Relaxed structures: Ti5Ta

In Ti5Ta, a fraction x of the Ta atoms was replaced by Nb. Every composition used one cell of 12 atoms with 2 of these sites, and the atoms and the lattice relaxed.

Ti5Ta (P2/m), relaxed in r2SCAN (our DFT code):
{"group": "P2/m", "cell": {"a": 4.109, "b": 4.11, "c": 6.533, "beta": 108.27}, "sites": [["Ta", "1e", 0.5, 0.5, 0], ["Ti", "1a", 0, 0, 0], ["Ti", "2m", 0.3317, 0, 0.6638], ["Ti", "2n", 0.168, 0.5, 0.3356]]}

Ti5Ta (started in P2/m), relaxed in PBEsol (our DFT code) (doubtful: it relaxed to a cell whose proportions differ from the given one's by over 8%):
{"group": "Cmmm", "cell": {"a": 4.036, "b": 12.35, "c": 4.056}, "sites": [["Ta", "2c", 0, 0.5, 0.5], ["Ti", "2a", 0, 0, 0], ["Ti", "4i", 0, 0.3313, 0], ["Ti", "4j", 0, 0.1678, 0.5]]}

Ti5Ta (P2/m), relaxed in vdW-DF2 (VASP):
{"group": "P2/m", "cell": {"a": 4.157, "b": 4.156, "c": 6.642, "beta": 108.23}, "sites": [["Ta", "1e", 0.5, 0.5, 0], ["Ti", "1a", 0, 0, 0], ["Ti", "2m", 0.331, 0, 0.6622], ["Ti", "2n", 0.1681, 0.5, 0.3362]]}

Ti5Ta (P2/m), relaxed in HSE06 (our DFT code):
{"group": "P2/m", "cell": {"a": 4.114, "b": 4.113, "c": 6.531, "beta": 108.34}, "sites": [["Ta", "1e", 0.5, 0.5, 0], ["Ti", "1a", 0, 0, 0], ["Ti", "2m", 0.3315, 0, 0.6632], ["Ti", "2n", 0.1686, 0.5, 0.3372]]}

Ti10TaNb (C2/m), relaxed in vdW-DF2 (VASP):
{"group": "C2/m", "cell": {"a": 8.279, "b": 8.281, "c": 6.685, "beta": 108.05}, "sites": [["Nb", "2a", 0, 0, 0], ["Ta", "2b", 0, 0.5, 0], ["Ti", "4e", 0.25, 0.25, 0], ["Ti", "4i", 0.1645, 0.5, 0.6624], ["Ti", "4i", 0.1666, 0, 0.6617], ["Ti", "8j", 0.0849, 0.2512, 0.3397]]}

Ti10TaNb (C2/m), relaxed in HSE06 (our DFT code):
{"group": "C2/m", "cell": {"a": 8.204, "b": 8.193, "c": 6.556, "beta": 108.15}, "sites": [["Nb", "2a", 0, 0, 0], ["Ta", "2b", 0, 0.5, 0], ["Ti", "4e", 0.25, 0.25, 0], ["Ti", "4i", 0.1631, 0.5, 0.6606], ["Ti", "4i", 0.1672, 0, 0.6606], ["Ti", "8j", 0.0852, 0.2512, 0.3396]]}

Ti5Nb (P2/m), relaxed in r2SCAN (our DFT code):
{"group": "P2/m", "cell": {"a": 4.076, "b": 4.077, "c": 6.621, "beta": 107.91}, "sites": [["Nb", "1e", 0.5, 0.5, 0], ["Ti", "1a", 0, 0, 0], ["Ti", "2m", 0.3296, 0, 0.6591], ["Ti", "2n", 0.1701, 0.5, 0.34]]}

Ti5Nb (P2/m), relaxed in PBEsol (our DFT code) (doubtful: it relaxed to a cell whose proportions differ from the given one's by over 8%):
{"group": "P2/m", "cell": {"a": 4.017, "b": 4.028, "c": 6.554, "beta": 107.82}, "sites": [["Nb", "1e", 0.5, 0.5, 0], ["Ti", "1a", 0, 0, 0], ["Ti", "2m", 0.3295, 0, 0.6597], ["Ti", "2n", 0.1697, 0.5, 0.3388]]}

Ti5Nb (P2/m), relaxed in vdW-DF2 (VASP):
{"group": "P2/m", "cell": {"a": 4.129, "b": 4.129, "c": 6.71, "beta": 107.91}, "sites": [["Nb", "1e", 0.5, 0.5, 0], ["Ti", "1a", 0, 0, 0], ["Ti", "2m", 0.3293, 0, 0.6589], ["Ti", "2n", 0.17, 0.5, 0.3398]]}

Ti5Nb (P2/m), relaxed in HSE06 (our DFT code):
{"group": "P2/m", "cell": {"a": 4.077, "b": 4.084, "c": 6.591, "beta": 107.92}, "sites": [["Nb", "1e", 0.5, 0.5, 0], ["Ti", "1a", 0, 0, 0], ["Ti", "2m", 0.3283, 0, 0.6573], ["Ti", "2n", 0.1712, 0.5, 0.3419]]}
